Relaxed structures: RuAgCuO4

One point defect at a time was put into RuAgCuO4: Ag-on-Ru antisite; Ag vacancy. The perfect cell has 28 atoms. Its lattice was held, and the atoms relaxed.

RuAgCuO4 (Imma), spin-polarized, relaxed in r2SCAN:
{"group": "Imma", "cell": {"a": 5.612, "b": 6.01, "c": 10.047}, "sites": [["Ag", "4e", 0, 0.25, 0.6692], ["Cu", "4c", 0.25, 0.25, 0.25], ["O", "8h", 0, 0.0438, 0.1957], ["O", "8i", 0.2256, 0.25, 0.9908], ["Ru", "4a", 0, 0, 0]]}

RuAgCuO4 (Imma), spin-polarized, relaxed in PBEsol (doubtful):
{"group": "Imma", "cell": {"a": 5.555, "b": 6.093, "c": 9.844}, "sites": [["Ag", "4e", 0, 0.25, 0.6718], ["Cu", "4c", 0.25, 0.25, 0.25], ["O", "8h", 0, 0.0472, 0.1991], ["O", "8i", 0.217, 0.25, 0.9833], ["Ru", "4a", 0, 0, 0]]}

A neutral Ag-on-Ru antisite in RuAgCuO4 (Imma), 28-atom cell, spin-polarized, relaxed in r2SCAN (doubtful):
28
Lattice="-2.8062 3.005 -5.0233 2.8062 -3.005 -5.0233 -5.6125 -6.0101 0" pbc="T T T"
Ag -2.9 -4.458 -8.35
O -0.046 -0.272 -8.132
Cu -4.189 -1.471 -7.487
Cu -1.403 -1.503 -7.535
O -2.803 -6.346 -7.17
O -2.779 -0.246 -6.998
O -2.76 -2.733 -6.938
Ag -5.519 -4.557 -6.72
O 1.279 -2.05 -5.189
O -4.089 1.397 -5.19
O -1.549 1.45 -5.156
O -4.113 -4.164 -5.073
Ag -2.806 -6.01 -5.023
Ru -2.773 -2.961 -4.954
O -7.112 -1.846 -4.974
Ru -2.806 0 -5.023
O -1.279 -3.96 -4.858
O -4.064 -1.45 -4.89
O -1.524 -1.397 -4.857
Ag 0.227 -1.466 -3.434
O -2.833 0.246 -3.048
O -2.809 -5.674 -2.877
O -2.867 -3.218 -2.94
Cu -1.423 1.471 -2.56
Cu -4.209 -4.508 -2.512
O -5.552 -5.797 -2.084
Ag -3.034 -1.539 -1.59
Ru -0.033 -0.044 -0.069

A neutral Ag-on-Ru antisite in RuAgCuO4 (Imma), 28-atom cell, spin-polarized, relaxed in PBEsol (doubtful):
28
Lattice="-2.7777 3.0465 -4.9222 2.7777 -3.0465 -4.9222 -5.5554 -6.093 0" pbc="T T T"
Ag -2.868 -4.551 -8.151
O -0.04 -0.287 -7.918
Cu -4.132 -1.498 -7.356
Cu -1.389 -1.523 -7.383
O -2.803 -6.45 -7.028
O -2.751 -0.284 -6.887
O -2.738 -2.76 -6.849
Ag -5.465 -4.588 -6.616
O -3.992 1.419 -5.15
O -1.594 1.49 -5.112
O -4.084 -4.208 -4.971
O 1.212 -2.11 -5.021
Ag -2.778 -6.093 -4.922
Ru -2.723 -3.012 -4.868
O -7.027 -1.885 -4.874
Ru -2.778 0 -4.922
O -1.212 -3.983 -4.823
O -3.961 -1.49 -4.732
O -1.563 -1.419 -4.695
Ag 0.234 -1.446 -3.309
O -2.804 0.284 -2.957
O -2.767 -3.28 -2.88
O -2.752 -5.736 -2.817
Cu -4.167 -4.57 -2.461
Cu -1.424 1.498 -2.488
O -5.566 -5.859 -2.042
Ag -3.012 -1.601 -1.613
Ru -0.055 -0.034 -0.054

A neutral Ag vacancy in RuAgCuO4 (Imma), 28-atom cell, spin-polarized, relaxed in r2SCAN:
{"group": "C2", "cell": {"a": 8.223, "b": 10.047, "c": 8.223, "beta": 93.92}, "sites": [["Ag", "2a", 0, 0.207, 0], ["Ag", "4c", 0.2467, 0.0443, 0.2495], ["Cu", "4c", 0.1248, 0.6249, 0.1286], ["Cu", "4c", 0.1269, 0.1275, 0.6233], ["O", "4c", 0.1013, 0.1796, 0.3971], ["O", "4c", 0.1034, 0.6774, 0.8982], ["O", "4c", 0.1125, 0.3859, 0.6128], ["O", "4c", 0.1125, 0.883, 0.1121], ["O", "4c", 0.1378, 0.8618, 0.6376], ["O", "4c", 0.1386, 0.3666, 0.1385], ["O", "4c", 0.1458, 0.0712, 0.8488], ["O", "4c", 0.1493, 0.5706, 0.356], ["Ru", "4c", 0.1225, 0.8731, 0.8697], ["Ru", "4c", 0.1298, 0.3791, 0.3783]]}

A neutral Ag vacancy in RuAgCuO4 (Imma), 28-atom cell, spin-polarized, relaxed in PBEsol (doubtful):
{"group": "C2", "cell": {"a": 8.245, "b": 9.844, "c": 8.245, "beta": 95.28}, "sites": [["Ag", "2a", 0, 0.2065, 0], ["Ag", "4c", 0.2449, 0.0488, 0.2503], ["Cu", "4c", 0.1264, 0.6241, 0.1275], ["Cu", "4c", 0.1269, 0.1291, 0.6254], ["O", "4c", 0.1, 0.178, 0.3995], ["O", "4c", 0.1002, 0.6736, 0.8993], ["O", "4c", 0.1123, 0.3873, 0.6145], ["O", "4c", 0.1152, 0.8866, 0.1126], ["O", "4c", 0.1449, 0.3582, 0.1446], ["O", "4c", 0.1462, 0.0732, 0.8505], ["O", "4c", 0.1498, 0.8561, 0.6494], ["O", "4c", 0.1498, 0.5748, 0.353], ["Ru", "4c", 0.1211, 0.8726, 0.8742], ["Ru", "4c", 0.126, 0.3826, 0.3779]]}
